Relaxed structures: NiZnAl4

In NiZnAl4, every Ni atom was replaced by Cu, Rh or Au. Each began in the structure of NiZnAl4, and the atoms and the lattice relaxed within its symmetry.

NiZnAl4 (I41/amd), relaxed in LDA (VASP):
{"group": "I4_1/amd", "origin": 2, "cell": {"a": 5.757, "c": 11.258}, "sites": [["Al", "16f", 0.2326, 0, 0.5], ["Ni", "4b", 0, 0.25, 0.375], ["Zn", "4a", 0, 0.25, 0.875]]}

NiZnAl4 (I41/amd), relaxed in BEEF-vdW (VASP):
{"group": "I4_1/amd", "origin": 2, "cell": {"a": 5.886, "c": 11.461}, "sites": [["Al", "16f", 0.2315, 0, 0.5], ["Ni", "4b", 0, 0.25, 0.375], ["Zn", "4a", 0, 0.25, 0.875]]}

NiZnAl4 (I41/amd), relaxed in r2SCAN+rVV10 (our DFT code):
{"group": "I4_1/amd", "origin": 2, "cell": {"a": 5.805, "c": 11.333}, "sites": [["Al", "16f", 0.2319, 0, 0.5], ["Ni", "4b", 0, 0.25, 0.375], ["Zn", "4a", 0, 0.25, 0.875]]}

CuZnAl4 (I41/amd), relaxed in PBEsol (our DFT code):
{"group": "I4_1/amd", "origin": 2, "cell": {"a": 5.808, "c": 11.652}, "sites": [["Al", "16f", 0.2407, 0, 0.5], ["Cu", "4b", 0, 0.25, 0.375], ["Zn", "4a", 0, 0.25, 0.875]]}

CuZnAl4 (I41/amd), relaxed in LDA (VASP):
{"group": "I4_1/amd", "origin": 2, "cell": {"a": 5.76, "c": 11.564}, "sites": [["Al", "16f", 0.2409, 0, 0.5], ["Cu", "4b", 0, 0.25, 0.375], ["Zn", "4a", 0, 0.25, 0.875]]}

CuZnAl4 (I41/amd), relaxed in BEEF-vdW (VASP):
{"group": "I4_1/amd", "origin": 2, "cell": {"a": 5.901, "c": 11.794}, "sites": [["Al", "16f", 0.24, 0, 0.5], ["Cu", "4b", 0, 0.25, 0.375], ["Zn", "4a", 0, 0.25, 0.875]]}

CuZnAl4 (I41/amd), relaxed in r2SCAN+rVV10 (our DFT code):
{"group": "I4_1/amd", "origin": 2, "cell": {"a": 5.801, "c": 11.63}, "sites": [["Al", "16f", 0.2406, 0, 0.5], ["Cu", "4b", 0, 0.25, 0.375], ["Zn", "4a", 0, 0.25, 0.875]]}

RhZnAl4 (I41/amd), relaxed in PBEsol (our DFT code):
{"group": "I4_1/amd", "origin": 2, "cell": {"a": 5.882, "c": 11.699}, "sites": [["Al", "16f", 0.2388, 0, 0.5], ["Rh", "4b", 0, 0.25, 0.375], ["Zn", "4a", 0, 0.25, 0.875]]}

RhZnAl4 (I41/amd), relaxed in LDA (VASP):
{"group": "I4_1/amd", "origin": 2, "cell": {"a": 5.837, "c": 11.619}, "sites": [["Al", "16f", 0.2397, 0, 0.5], ["Rh", "4b", 0, 0.25, 0.375], ["Zn", "4a", 0, 0.25, 0.875]]}

RhZnAl4 (I41/amd), relaxed in BEEF-vdW (VASP):
{"group": "I4_1/amd", "origin": 2, "cell": {"a": 5.96, "c": 11.83}, "sites": [["Al", "16f", 0.238, 0, 0.5], ["Rh", "4b", 0, 0.25, 0.375], ["Zn", "4a", 0, 0.25, 0.875]]}

RhZnAl4 (I41/amd), relaxed in r2SCAN+rVV10 (our DFT code):
{"group": "I4_1/amd", "origin": 2, "cell": {"a": 5.88, "c": 11.694}, "sites": [["Al", "16f", 0.2388, 0, 0.5], ["Rh", "4b", 0, 0.25, 0.375], ["Zn", "4a", 0, 0.25, 0.875]]}

AuZnAl4 (I41/amd), relaxed in PBEsol (our DFT code):
{"group": "I4_1/amd", "origin": 2, "cell": {"a": 5.928, "c": 11.985}, "sites": [["Al", "16f", 0.2445, 0, 0], ["Au", "4b", 0, 0.25, 0.375], ["Zn", "4a", 0, 0.25, 0.875]]}

AuZnAl4 (I41/amd), relaxed in LDA (VASP):
{"group": "I4_1/amd", "origin": 2, "cell": {"a": 5.885, "c": 11.899}, "sites": [["Al", "16f", 0.244, 0, 0], ["Au", "4b", 0, 0.25, 0.375], ["Zn", "4a", 0, 0.25, 0.875]]}

AuZnAl4 (I41/amd), relaxed in BEEF-vdW (VASP):
{"group": "I4_1/amd", "origin": 2, "cell": {"a": 6.01, "c": 12.163}, "sites": [["Al", "16f", 0.2437, 0, 0], ["Au", "4b", 0, 0.25, 0.375], ["Zn", "4a", 0, 0.25, 0.875]]}

AuZnAl4 (I41/amd), relaxed in r2SCAN+rVV10 (our DFT code):
{"group": "I4_1/amd", "origin": 2, "cell": {"a": 5.921, "c": 11.964}, "sites": [["Al", "16f", 0.2449, 0, 0], ["Au", "4b", 0, 0.25, 0.375], ["Zn", "4a", 0, 0.25, 0.875]]}

AuZnAl4 (I41/amd), held on the lattice of NiZnAl4, relaxed in r2SCAN (our DFT code):
{"group": "I4_1/amd", "origin": 2, "cell": {"a": 5.818, "c": 11.351}, "sites": [["Al", "16f", 0.2426, 0, 0], ["Au", "4b", 0, 0.25, 0.375], ["Zn", "4a", 0, 0.25, 0.875]]}

AuZnAl4 (I41/amd), held on the lattice of NiZnAl4, relaxed in PBEsol (our DFT code):
{"group": "I4_1/amd", "origin": 2, "cell": {"a": 5.807, "c": 11.344}, "sites": [["Al", "16f", 0.2422, 0, 0], ["Au", "4b", 0, 0.25, 0.375], ["Zn", "4a", 0, 0.25, 0.875]]}

AuZnAl4 (I41/amd), held on the lattice of NiZnAl4, relaxed in LDA (VASP):
{"group": "I4_1/amd", "origin": 2, "cell": {"a": 5.757, "c": 11.258}, "sites": [["Al", "16f", 0.2416, 0, 0], ["Au", "4b", 0, 0.25, 0.375], ["Zn", "4a", 0, 0.25, 0.875]]}

AuZnAl4 (I41/amd), held on the lattice of NiZnAl4, relaxed in BEEF-vdW (VASP):
{"group": "I4_1/amd", "origin": 2, "cell": {"a": 5.886, "c": 11.461}, "sites": [["Al", "16f", 0.2417, 0, 0], ["Au", "4b", 0, 0.25, 0.375], ["Zn", "4a", 0, 0.25, 0.875]]}

AuZnAl4 (I41/amd), held on the lattice of NiZnAl4, relaxed in r2SCAN+rVV10 (our DFT code):
{"group": "I4_1/amd", "origin": 2, "cell": {"a": 5.805, "c": 11.333}, "sites": [["Al", "16f", 0.2426, 0, 0], ["Au", "4b", 0, 0.25, 0.375], ["Zn", "4a", 0, 0.25, 0.875]]}
